CsAgBr2F (I4/mmm)

CsAgBr2F was modelled from CsAgBr2Cl (I4/mmm) by replacing Cl by F.

VASP relaxed the cell in r2SCAN, with PBE PAW potentials (F, Br, Ag, Cs_sv), a 520 eV cutoff, Gaussian smearing of 0.02 eV. A copy was also relaxed with PBEsol (GPAW).

Computing times, on virtual CPUs of a shared Intel Xeon server
Method | k-points | One run
r2SCAN (VASP) | 5×5×5 | not given
PBEsol (GPAW) | 5×5×5 | 3.5 min on 2 CPUs
rSCAN (Quantum ESPRESSO) | 5×5×5 | not given
One run is the wall time to compute the 10-atom cell from scratch, at fixed geometry with those k-points, plus any analysis of its bands, orbitals and charges, which differs between methods.

A machine-learned potential finds that this structure, once disturbed, distorts and gains at least 23 meV per atom. The formation energy's elemental references include the Br2 molecule. Optical values are for the mean permittivity over polarisations, from direct transitions, broadened by 0.1 eV or more, and lack excitons, local fields and phonons. They have a k-mesh of their own (8×8×8), which can leave them a few per cent off. In tests on known crystals, the index and extinction at 193 nm were typically 0.1 off, and at times 0.6.

Property | r2SCAN | PBEsol
Formation energy (eV/atom) | −1.441 | −1.288
Volume per atom (Å³) | 28.36 | 27.69
Reflectance at 589 nm (%) | 14.8 | 10.2
Refractive index at 589 nm | 1.14 | 1.25
Extinction coefficient at 193 nm | 0.34 | 0.44

It has no band gap in r2SCAN.

At 0 K, local-orbital PBEsol in the program SIESTA finds it unstable, with imaginary vibration at the zone centre (down to 43i cm⁻¹).

The crystal is tetragonal (I4/mmm). Its primitive cell in extended XYZ format, in Å:
10
Lattice="-3.8097 3.8097 4.8858 3.8097 -3.8097 4.8858 3.8097 3.8097 -4.8858" pbc="T T T"
F 0 0 2.831
F 0 0 6.941
Br 1.814 1.814 0
Br 1.995 1.995 4.886
Br 1.995 -1.995 4.886
Br -1.995 1.995 4.886
Ag 0 0 0
Ag 0 0 4.886
Cs 0 3.81 2.443
Cs 3.81 0 2.443

Cs has 8 Br at 3.64 Å.